Relaxed structures: Cu3BiS4

In Cu3BiS4, a fraction x of the Bi atoms was replaced by P. Every composition used one cell of 16 atoms with 2 of these sites, and the atoms and the lattice relaxed.

Cu3BiS4 (P-43m), relaxed in PBEsol (GPAW):
{"group": "P-43m", "cell": {"a": 5.416}, "sites": [["Bi", "1a", 0, 0, 0], ["Cu", "3c", 0, 0.5, 0.5], ["S", "4e", 0.2763, 0.2763, 0.2763]]}

Cu3BiS4 (P-43m), relaxed in SOGGA11 (VASP):
{"group": "P-43m", "cell": {"a": 5.474}, "sites": [["Bi", "1a", 0, 0, 0], ["Cu", "3c", 0, 0.5, 0.5], ["S", "4e", 0.2749, 0.2749, 0.2749]]}

Cu6BiPS8 (F-43m), relaxed in PBEsol (GPAW):
{"group": "F-43m", "cell": {"a": 10.573}, "sites": [["Bi", "4b", 0, 0, 0.5], ["Cu", "24g", 0.0019, 0.25, 0.25], ["P", "4a", 0, 0, 0], ["S", "16e", 0.1203, 0.1203, 0.1203], ["S", "16e", 0.1377, 0.1377, 0.6377]]}

Cu6BiPS8 (F-43m), relaxed in SOGGA11 (VASP):
{"group": "F-43m", "cell": {"a": 10.658}, "sites": [["Bi", "4b", 0, 0, 0.5], ["Cu", "24g", 0.0057, 0.25, 0.25], ["P", "4a", 0, 0, 0], ["S", "16e", 0.1171, 0.1171, 0.1171], ["S", "16e", 0.1374, 0.1374, 0.6374]]}

Cu3PS4 (P-43m), relaxed in r2SCAN (VASP):
{"group": "P-43m", "cell": {"a": 5.156}, "sites": [["Cu", "3c", 0, 0.5, 0.5], ["P", "1a", 0, 0, 0], ["S", "4e", 0.2349, 0.2349, 0.2349]]}

Cu3PS4 (P-43m), relaxed in PBEsol (GPAW):
{"group": "P-43m", "cell": {"a": 5.137}, "sites": [["Cu", "3c", 0, 0.5, 0.5], ["P", "1a", 0, 0, 0], ["S", "4e", 0.2378, 0.2378, 0.2378]]}

Cu3PS4 (P-43m), relaxed in SOGGA11 (VASP):
{"group": "P-43m", "cell": {"a": 5.181}, "sites": [["Cu", "3c", 0, 0.5, 0.5], ["P", "1a", 0, 0, 0], ["S", "4e", 0.2334, 0.2334, 0.2334]]}
